Relaxed structures: Mg3Cd3SeTe5

In Mg3Cd3SeTe5, every Mg atom was replaced by Be, Zn or Hg. Each began in the structure of Mg3Cd3SeTe5, and the atoms and the lattice relaxed within its symmetry.

Mg3Cd3SeTe5 (P3m1), relaxed in r2SCAN (our DFT code):
{"group": "P3m1", "cell": {"a": 4.55, "c": 22.289}, "sites": [["Cd", "1a", 0, 0, 0.5114], ["Cd", "1c", "2/3", "1/3", 0.3383], ["Cd", "1c", "2/3", "1/3", 0.998], ["Mg", "1a", 0, 0, 0.1666], ["Mg", "1a", 0, 0, 0.8261], ["Mg", "1c", "2/3", "1/3", 0.6584], ["Se", "1a", 0, 0, 0.6308], ["Te", "1a", 0, 0, 0.2927], ["Te", "1a", 0, 0, 0.9521], ["Te", "1c", "2/3", "1/3", 0.1254], ["Te", "1c", "2/3", "1/3", 0.4658], ["Te", "1c", "2/3", "1/3", 0.7844]]}

Mg3Cd3SeTe5 (P3m1), relaxed in PBEsol (our DFT code):
{"group": "P3m1", "cell": {"a": 4.521, "c": 22.088}, "sites": [["Cd", "1a", 0, 0, 0.511], ["Cd", "1c", "2/3", "1/3", 0.3387], ["Cd", "1c", "2/3", "1/3", 0.998], ["Mg", "1a", 0, 0, 0.167], ["Mg", "1a", 0, 0, 0.8261], ["Mg", "1c", "2/3", "1/3", 0.6572], ["Se", "1a", 0, 0, 0.6304], ["Te", "1a", 0, 0, 0.2938], ["Te", "1a", 0, 0, 0.9528], ["Te", "1c", "2/3", "1/3", 0.1252], ["Te", "1c", "2/3", "1/3", 0.466], ["Te", "1c", "2/3", "1/3", 0.7839]]}

Mg3Cd3SeTe5 (P3m1), relaxed in LDA (VASP):
{"group": "P3m1", "cell": {"a": 4.476, "c": 21.892}, "sites": [["Cd", "1a", 0, 0, 0.511], ["Cd", "1c", "2/3", "1/3", 0.3389], ["Cd", "1c", "2/3", "1/3", 0.9981], ["Mg", "1a", 0, 0, 0.167], ["Mg", "1a", 0, 0, 0.8261], ["Mg", "1c", "2/3", "1/3", 0.6571], ["Se", "1a", 0, 0, 0.6305], ["Te", "1a", 0, 0, 0.2938], ["Te", "1a", 0, 0, 0.9528], ["Te", "1c", "2/3", "1/3", 0.1251], ["Te", "1c", "2/3", "1/3", 0.4659], ["Te", "1c", "2/3", "1/3", 0.7837]]}

Mg3Cd3SeTe5 (P3m1), relaxed in vdW-DF2 (VASP):
{"group": "P3m1", "cell": {"a": 4.67, "c": 23.034}, "sites": [["Cd", "1a", 0, 0, 0.5127], ["Cd", "1c", "2/3", "1/3", 0.3375], ["Cd", "1c", "2/3", "1/3", 0.998], ["Mg", "1a", 0, 0, 0.1654], ["Mg", "1a", 0, 0, 0.8257], ["Mg", "1c", "2/3", "1/3", 0.6613], ["Se", "1a", 0, 0, 0.6331], ["Te", "1a", 0, 0, 0.2898], ["Te", "1a", 0, 0, 0.95], ["Te", "1c", "2/3", "1/3", 0.1258], ["Te", "1c", "2/3", "1/3", 0.4652], ["Te", "1c", "2/3", "1/3", 0.7854]]}

Mg3Cd3SeTe5 (P3m1), relaxed in r2SCAN+D4+SOC (our DFT code):
{"group": "P3m1", "cell": {"a": 4.531, "c": 22.209}, "sites": [["Cd", "1a", 0, 0, 0.5115], ["Cd", "1c", "2/3", "1/3", 0.3384], ["Cd", "1c", "2/3", "1/3", 0.9981], ["Mg", "1a", 0, 0, 0.1666], ["Mg", "1a", 0, 0, 0.826], ["Mg", "1c", "2/3", "1/3", 0.6583], ["Se", "1a", 0, 0, 0.631], ["Te", "1a", 0, 0, 0.2926], ["Te", "1a", 0, 0, 0.952], ["Te", "1c", "2/3", "1/3", 0.1254], ["Te", "1c", "2/3", "1/3", 0.4657], ["Te", "1c", "2/3", "1/3", 0.7843]]}

Mg3Cd3SeTe5 (P3m1), relaxed in PBEsol+D3 (SIESTA):
{"group": "P3m1", "cell": {"a": 4.48, "c": 21.741}, "sites": [["Cd", "1a", 0, 0, 0.5104], ["Cd", "1c", "2/3", "1/3", 0.338], ["Cd", "1c", "2/3", "1/3", 0.9977], ["Mg", "1a", 0, 0, 0.1671], ["Mg", "1a", 0, 0, 0.8261], ["Mg", "1c", "2/3", "1/3", 0.6568], ["Se", "1a", 0, 0, 0.6306], ["Te", "1a", 0, 0, 0.2943], ["Te", "1a", 0, 0, 0.9533], ["Te", "1c", "2/3", "1/3", 0.1255], ["Te", "1c", "2/3", "1/3", 0.4658], ["Te", "1c", "2/3", "1/3", 0.7843]]}

Be3Cd3SeTe5 (P3m1), unstable to distortion according to a learned potential, relaxed in PBEsol (our DFT code):
{"group": "P3m1", "cell": {"a": 4.185, "c": 21.28}, "sites": [["Be", "1a", 0, 0, 0.1608], ["Be", "1a", 0, 0, 0.8231], ["Be", "1c", "2/3", "1/3", 0.674], ["Cd", "1a", 0, 0, 0.5242], ["Cd", "1c", "2/3", "1/3", 0.3348], ["Cd", "1c", "2/3", "1/3", 0.9969], ["Se", "1a", 0, 0, 0.6466], ["Te", "1a", 0, 0, 0.2744], ["Te", "1a", 0, 0, 0.9364], ["Te", "1c", "2/3", "1/3", 0.1268], ["Te", "1c", "2/3", "1/3", 0.4638], ["Te", "1c", "2/3", "1/3", 0.7882]]}

Be3Cd3SeTe5 (P3m1), unstable to distortion according to a learned potential, relaxed in LDA (VASP):
{"group": "P3m1", "cell": {"a": 4.154, "c": 21.101}, "sites": [["Be", "1a", 0, 0, 0.1608], ["Be", "1a", 0, 0, 0.8231], ["Be", "1c", "2/3", "1/3", 0.6735], ["Cd", "1a", 0, 0, 0.524], ["Cd", "1c", "2/3", "1/3", 0.3349], ["Cd", "1c", "2/3", "1/3", 0.997], ["Se", "1a", 0, 0, 0.6464], ["Te", "1a", 0, 0, 0.2747], ["Te", "1a", 0, 0, 0.9367], ["Te", "1c", "2/3", "1/3", 0.1269], ["Te", "1c", "2/3", "1/3", 0.4638], ["Te", "1c", "2/3", "1/3", 0.7882]]}

Be3Cd3SeTe5 (P3m1), unstable to distortion according to a learned potential, relaxed in vdW-DF2 (VASP):
{"group": "P3m1", "cell": {"a": 4.359, "c": 22.17}, "sites": [["Be", "1a", 0, 0, 0.1613], ["Be", "1a", 0, 0, 0.8237], ["Be", "1c", "2/3", "1/3", 0.6768], ["Cd", "1a", 0, 0, 0.5244], ["Cd", "1c", "2/3", "1/3", 0.3339], ["Cd", "1c", "2/3", "1/3", 0.9961], ["Se", "1a", 0, 0, 0.6474], ["Te", "1a", 0, 0, 0.2731], ["Te", "1a", 0, 0, 0.9352], ["Te", "1c", "2/3", "1/3", 0.1266], ["Te", "1c", "2/3", "1/3", 0.4636], ["Te", "1c", "2/3", "1/3", 0.7881]]}

Be3Cd3SeTe5 (P3m1), unstable to distortion according to a learned potential, relaxed in r2SCAN+D4+SOC (our DFT code):
{"group": "P3m1", "cell": {"a": 4.206, "c": 21.441}, "sites": [["Be", "1a", 0, 0, 0.1612], ["Be", "1a", 0, 0, 0.8235], ["Be", "1c", "2/3", "1/3", 0.6745], ["Cd", "1a", 0, 0, 0.5241], ["Cd", "1c", "2/3", "1/3", 0.3348], ["Cd", "1c", "2/3", "1/3", 0.997], ["Se", "1a", 0, 0, 0.6461], ["Te", "1a", 0, 0, 0.2744], ["Te", "1a", 0, 0, 0.9363], ["Te", "1c", "2/3", "1/3", 0.1266], ["Te", "1c", "2/3", "1/3", 0.4636], ["Te", "1c", "2/3", "1/3", 0.788]]}

Zn3Cd3SeTe5 (P3m1), relaxed in r2SCAN (our DFT code):
{"group": "P3m1", "cell": {"a": 4.412, "c": 21.956}, "sites": [["Cd", "1a", 0, 0, 0.5159], ["Cd", "1c", "2/3", "1/3", 0.3363], ["Cd", "1c", "2/3", "1/3", 0.9975], ["Se", "1a", 0, 0, 0.6366], ["Te", "1a", 0, 0, 0.2849], ["Te", "1a", 0, 0, 0.9458], ["Te", "1c", "2/3", "1/3", 0.1259], ["Te", "1c", "2/3", "1/3", 0.4643], ["Te", "1c", "2/3", "1/3", 0.787], ["Zn", "1a", 0, 0, 0.1644], ["Zn", "1a", 0, 0, 0.8253], ["Zn", "1c", "2/3", "1/3", 0.6661]]}

Zn3Cd3SeTe5 (P3m1), relaxed in PBEsol (our DFT code):
{"group": "P3m1", "cell": {"a": 4.374, "c": 21.738}, "sites": [["Cd", "1a", 0, 0, 0.5158], ["Cd", "1c", "2/3", "1/3", 0.3364], ["Cd", "1c", "2/3", "1/3", 0.9976], ["Se", "1a", 0, 0, 0.6367], ["Te", "1a", 0, 0, 0.2851], ["Te", "1a", 0, 0, 0.946], ["Te", "1c", "2/3", "1/3", 0.126], ["Te", "1c", "2/3", "1/3", 0.4643], ["Te", "1c", "2/3", "1/3", 0.787], ["Zn", "1a", 0, 0, 0.1642], ["Zn", "1a", 0, 0, 0.8252], ["Zn", "1c", "2/3", "1/3", 0.6656]]}

Zn3Cd3SeTe5 (P3m1), relaxed in LDA (VASP):
{"group": "P3m1", "cell": {"a": 4.328, "c": 21.535}, "sites": [["Cd", "1a", 0, 0, 0.516], ["Cd", "1c", "2/3", "1/3", 0.3365], ["Cd", "1c", "2/3", "1/3", 0.9976], ["Se", "1a", 0, 0, 0.637], ["Te", "1a", 0, 0, 0.2848], ["Te", "1a", 0, 0, 0.9458], ["Te", "1c", "2/3", "1/3", 0.1259], ["Te", "1c", "2/3", "1/3", 0.4643], ["Te", "1c", "2/3", "1/3", 0.787], ["Zn", "1a", 0, 0, 0.164], ["Zn", "1a", 0, 0, 0.8251], ["Zn", "1c", "2/3", "1/3", 0.6657]]}

Zn3Cd3SeTe5 (P3m1), relaxed in vdW-DF2 (VASP):
{"group": "P3m1", "cell": {"a": 4.591, "c": 22.871}, "sites": [["Cd", "1a", 0, 0, 0.5156], ["Cd", "1c", "2/3", "1/3", 0.3365], ["Cd", "1c", "2/3", "1/3", 0.9973], ["Se", "1a", 0, 0, 0.6357], ["Te", "1a", 0, 0, 0.2854], ["Te", "1a", 0, 0, 0.9464], ["Te", "1c", "2/3", "1/3", 0.1257], ["Te", "1c", "2/3", "1/3", 0.4641], ["Te", "1c", "2/3", "1/3", 0.787], ["Zn", "1a", 0, 0, 0.1645], ["Zn", "1a", 0, 0, 0.8256], ["Zn", "1c", "2/3", "1/3", 0.6662]]}

Zn3Cd3SeTe5 (P3m1), relaxed in r2SCAN+D4+SOC (our DFT code):
{"group": "P3m1", "cell": {"a": 4.391, "c": 21.882}, "sites": [["Cd", "1a", 0, 0, 0.5162], ["Cd", "1c", "2/3", "1/3", 0.3365], ["Cd", "1c", "2/3", "1/3", 0.9976], ["Se", "1a", 0, 0, 0.6368], ["Te", "1a", 0, 0, 0.2847], ["Te", "1a", 0, 0, 0.9457], ["Te", "1c", "2/3", "1/3", 0.1259], ["Te", "1c", "2/3", "1/3", 0.4643], ["Te", "1c", "2/3", "1/3", 0.7869], ["Zn", "1a", 0, 0, 0.1643], ["Zn", "1a", 0, 0, 0.8252], ["Zn", "1c", "2/3", "1/3", 0.666]]}

Hg3Cd3SeTe5 (P3m1), relaxed in r2SCAN (our DFT code):
{"group": "P3m1", "cell": {"a": 4.595, "c": 22.579}, "sites": [["Cd", "1a", 0, 0, 0.5077], ["Cd", "1c", "2/3", "1/3", 0.3384], ["Cd", "1c", "2/3", "1/3", 0.9986], ["Hg", "1a", 0, 0, 0.1692], ["Hg", "1a", 0, 0, 0.829], ["Hg", "1c", "2/3", "1/3", 0.658], ["Se", "1a", 0, 0, 0.6256], ["Te", "1a", 0, 0, 0.2948], ["Te", "1a", 0, 0, 0.9553], ["Te", "1c", "2/3", "1/3", 0.1246], ["Te", "1c", "2/3", "1/3", 0.464], ["Te", "1c", "2/3", "1/3", 0.785]]}

Hg3Cd3SeTe5 (P3m1), relaxed in PBEsol (our DFT code):
{"group": "P3m1", "cell": {"a": 4.549, "c": 22.354}, "sites": [["Cd", "1a", 0, 0, 0.5075], ["Cd", "1c", "2/3", "1/3", 0.3384], ["Cd", "1c", "2/3", "1/3", 0.9987], ["Hg", "1a", 0, 0, 0.1691], ["Hg", "1a", 0, 0, 0.8291], ["Hg", "1c", "2/3", "1/3", 0.658], ["Se", "1a", 0, 0, 0.6257], ["Te", "1a", 0, 0, 0.2948], ["Te", "1a", 0, 0, 0.9553], ["Te", "1c", "2/3", "1/3", 0.1246], ["Te", "1c", "2/3", "1/3", 0.4639], ["Te", "1c", "2/3", "1/3", 0.785]]}

Hg3Cd3SeTe5 (P3m1), relaxed in LDA (VASP):
{"group": "P3m1", "cell": {"a": 4.506, "c": 22.15}, "sites": [["Cd", "1a", 0, 0, 0.5073], ["Cd", "1c", "2/3", "1/3", 0.3385], ["Cd", "1c", "2/3", "1/3", 0.9987], ["Hg", "1a", 0, 0, 0.1692], ["Hg", "1a", 0, 0, 0.8292], ["Hg", "1c", "2/3", "1/3", 0.6579], ["Se", "1a", 0, 0, 0.6255], ["Te", "1a", 0, 0, 0.295], ["Te", "1a", 0, 0, 0.9554], ["Te", "1c", "2/3", "1/3", 0.1245], ["Te", "1c", "2/3", "1/3", 0.4639], ["Te", "1c", "2/3", "1/3", 0.7849]]}

Hg3Cd3SeTe5 (P3m1), relaxed in vdW-DF2 (VASP):
{"group": "P3m1", "cell": {"a": 4.792, "c": 23.624}, "sites": [["Cd", "1a", 0, 0, 0.5064], ["Cd", "1c", "2/3", "1/3", 0.3388], ["Cd", "1c", "2/3", "1/3", 0.999], ["Hg", "1a", 0, 0, 0.17], ["Hg", "1a", 0, 0, 0.8298], ["Hg", "1c", "2/3", "1/3", 0.6579], ["Se", "1a", 0, 0, 0.6235], ["Te", "1a", 0, 0, 0.2958], ["Te", "1a", 0, 0, 0.9564], ["Te", "1c", "2/3", "1/3", 0.1241], ["Te", "1c", "2/3", "1/3", 0.4635], ["Te", "1c", "2/3", "1/3", 0.7847]]}

Hg3Cd3SeTe5 (P3m1), relaxed in r2SCAN+D4+SOC (our DFT code):
{"group": "P3m1", "cell": {"a": 4.564, "c": 22.459}, "sites": [["Cd", "1a", 0, 0, 0.5082], ["Cd", "1c", "2/3", "1/3", 0.3384], ["Cd", "1c", "2/3", "1/3", 0.9985], ["Hg", "1a", 0, 0, 0.169], ["Hg", "1a", 0, 0, 0.8288], ["Hg", "1c", "2/3", "1/3", 0.6583], ["Se", "1a", 0, 0, 0.6262], ["Te", "1a", 0, 0, 0.2943], ["Te", "1a", 0, 0, 0.9547], ["Te", "1c", "2/3", "1/3", 0.1245], ["Te", "1c", "2/3", "1/3", 0.464], ["Te", "1c", "2/3", "1/3", 0.785]]}

Hg3Cd3SeTe5 (P3m1), relaxed in PBEsol+D3 (SIESTA):
{"group": "P3m1", "cell": {"a": 4.498, "c": 21.712}, "sites": [["Cd", "1a", 0, 0, 0.5088], ["Cd", "1c", "2/3", "1/3", 0.3392], ["Cd", "1c", "2/3", "1/3", 0.9975], ["Hg", "1a", 0, 0, 0.1677], ["Hg", "1a", 0, 0, 0.8262], ["Hg", "1c", "2/3", "1/3", 0.6553], ["Se", "1a", 0, 0, 0.6289], ["Te", "1a", 0, 0, 0.2955], ["Te", "1a", 0, 0, 0.9543], ["Te", "1c", "2/3", "1/3", 0.1252], ["Te", "1c", "2/3", "1/3", 0.4665], ["Te", "1c", "2/3", "1/3", 0.7847]]}
